Relaxed structures: ZrTiCSe

One point defect at a time was put into ZrTiCSe: Se vacancy (next to 6 Zr); Zr interstitial; N interstitial. The perfect cell has 32 atoms. Its lattice was held, and the atoms relaxed.

ZrTiCSe (P-6m2), relaxed in PBEsol:
{"group": "P-6m2", "cell": {"a": 3.338, "c": 12.027}, "sites": [["C", "2h", "1/3", "2/3", 0.2337], ["Se", "1b", 0, 0, 0.5], ["Se", "1e", "2/3", "1/3", 0], ["Ti", "2g", 0, 0, 0.1473], ["Zr", "2i", "2/3", "1/3", 0.3376]]}

A neutral Se vacancy (next to 6 Zr) in ZrTiCSe (P-6m2), 32-atom cell, relaxed in r2SCAN:
{"group": "P-6m2", "cell": {"a": 6.761, "c": 12.1}, "sites": [["C", "2i", "2/3", "1/3", 0.238], ["C", "6n", 0.1665, 0.333, 0.2358], ["Se", "1c", "1/3", "2/3", 0], ["Se", "3j", 0.3329, 0.1665, 0], ["Se", "3k", 0.001, 0.5005, 0.5], ["Ti", "2g", 0, 0, 0.1499], ["Ti", "6n", 0.5006, 0.0012, 0.1483], ["Zr", "2h", "1/3", "2/3", 0.3364], ["Zr", "6n", 0.3331, 0.1665, 0.3378]]}

A neutral Se vacancy (next to 6 Zr) in ZrTiCSe (P-6m2), 32-atom cell, relaxed in PBEsol:
{"group": "P-6m2", "cell": {"a": 6.676, "c": 12.027}, "sites": [["C", "2h", "1/3", "2/3", 0.2376], ["C", "6n", 0.3338, 0.1669, 0.2352], ["Se", "1a", 0, 0, 0], ["Se", "3j", 0.5002, 0.0004, 0], ["Se", "3k", 0.1663, 0.3325, 0.5], ["Ti", "2i", "2/3", "1/3", 0.149], ["Ti", "6n", 0.1673, 0.3347, 0.1477], ["Zr", "2g", 0, 0, 0.3372], ["Zr", "6n", 0.5001, 0.0002, 0.3385]]}

A neutral Zr interstitial in ZrTiCSe (P-6m2), 32-atom cell, relaxed in r2SCAN:
{"group": "Amm2", "cell": {"a": 12.1, "b": 6.761, "c": 11.711}, "sites": [["C", "4c", 0.2771, 0, 0.6346], ["C", "4c", 0.2773, 0, 0.1397], ["C", "8f", 0.2738, 0.2493, 0.8956], ["Se", "2b", 0.5, 0, 0.4739], ["Se", "2b", 0.5, 0, 0.9745], ["Se", "4d", 0, 0.2157, 0.8638], ["Se", "4d", 0, 0.2172, 0.5923], ["Se", "4e", 0.5, 0.2499, 0.2258], ["Ti", "4c", 0.3586, 0, 0.3108], ["Ti", "4c", 0.3587, 0, 0.8117], ["Ti", "8f", 0.3592, 0.2495, 0.5553], ["Zr", "2a", 0, 0, 0.2289], ["Zr", "4c", 0.1651, 0, 0.4717], ["Zr", "4c", 0.1663, 0, 0.9774], ["Zr", "8f", 0.1839, 0.2441, 0.7258]]}

A neutral Zr interstitial in ZrTiCSe (P-6m2), 32-atom cell, relaxed in PBEsol:
33
Lattice="6.6759 0 0 -3.338 5.7815 0 0 0 12.0267" pbc="T T T"
Se 1.661 2.741 0.019
Se 4.979 2.747 0.019
Se -0.023 5.646 0.019
Se 3.324 5.635 0.019
Ti 0.011 1.766 1.705
Ti 3.295 1.797 1.716
Ti -1.719 4.692 1.705
Ti 1.68 4.657 1.705
C 1.613 0.832 2.742
C 5.003 0.811 2.699
C 0.048 3.672 2.686
C 3.29 3.737 2.742
Zr 5.01 2.789 3.829
Zr -0.044 5.598 3.829
Zr 3.288 5.656 4.041
Zr 1.682 2.728 4.053
Se 1.803 0.446 6.033
Zr 4.12 1.321 6.033
Se -0.23 2.182 6.033
Se 3.718 3.765 6.033
Se 1.199 4.658 6.033
Zr 1.682 2.728 8.012
Zr 3.288 5.656 8.024
Zr 5.01 2.789 8.236
Zr -0.044 5.598 8.237
C 1.613 0.832 9.323
C 3.29 3.737 9.323
C 5.003 0.811 9.366
C 0.048 3.672 9.379
Ti 3.295 1.797 10.349
Ti 0.011 1.766 10.36
Ti -1.719 4.692 10.36
Ti 1.68 4.657 10.36

A neutral N interstitial in ZrTiCSe (P-6m2), 32-atom cell, relaxed in r2SCAN:
{"group": "P3m1", "cell": {"a": 6.761, "c": 12.1}, "sites": [["C", "1a", 0, 0, 0.2544], ["C", "1a", 0, 0, 0.7652], ["C", "3d", 0.5014, 0.0029, 0.7635], ["C", "3d", 0.5018, 0.0035, 0.2356], ["N", "1a", 0, 0, 0.1411], ["Se", "1b", "1/3", "2/3", 0.5031], ["Se", "1c", "2/3", "1/3", 0.001], ["Se", "3d", 0.1735, 0.3469, 0.9917], ["Se", "3d", 0.3334, 0.1667, 0.5005], ["Ti", "1b", "1/3", "2/3", 0.1495], ["Ti", "1b", "1/3", "2/3", 0.8472], ["Ti", "3d", 0.3305, 0.1653, 0.8515], ["Ti", "3d", 0.3395, 0.1698, 0.1466], ["Zr", "1c", "2/3", "1/3", 0.3401], ["Zr", "1c", "2/3", "1/3", 0.6633], ["Zr", "3d", 0.166, 0.332, 0.6627], ["Zr", "3d", 0.1726, 0.3451, 0.3419]]}

A neutral N interstitial in ZrTiCSe (P-6m2), 32-atom cell, relaxed in PBEsol:
{"group": "P3m1", "cell": {"a": 6.676, "c": 12.027}, "sites": [["C", "1a", 0, 0, 0.2504], ["C", "1a", 0, 0, 0.7661], ["C", "3d", 0.5014, 0.0027, 0.7645], ["C", "3d", 0.5014, 0.0028, 0.2356], ["N", "1a", 0, 0, 0.1365], ["Se", "1b", "1/3", "2/3", 0.5029], ["Se", "1c", "2/3", "1/3", 0.9999], ["Se", "3d", 0.1739, 0.3478, 0.9925], ["Se", "3d", 0.3334, 0.1667, 0.5009], ["Ti", "1b", "1/3", "2/3", 0.1491], ["Ti", "1b", "1/3", "2/3", 0.8476], ["Ti", "3d", 0.3305, 0.1652, 0.8525], ["Ti", "3d", 0.3414, 0.1707, 0.1463], ["Zr", "1c", "2/3", "1/3", 0.3413], ["Zr", "1c", "2/3", "1/3", 0.6629], ["Zr", "3d", 0.1661, 0.3321, 0.6621], ["Zr", "3d", 0.1714, 0.3428, 0.3424]]}
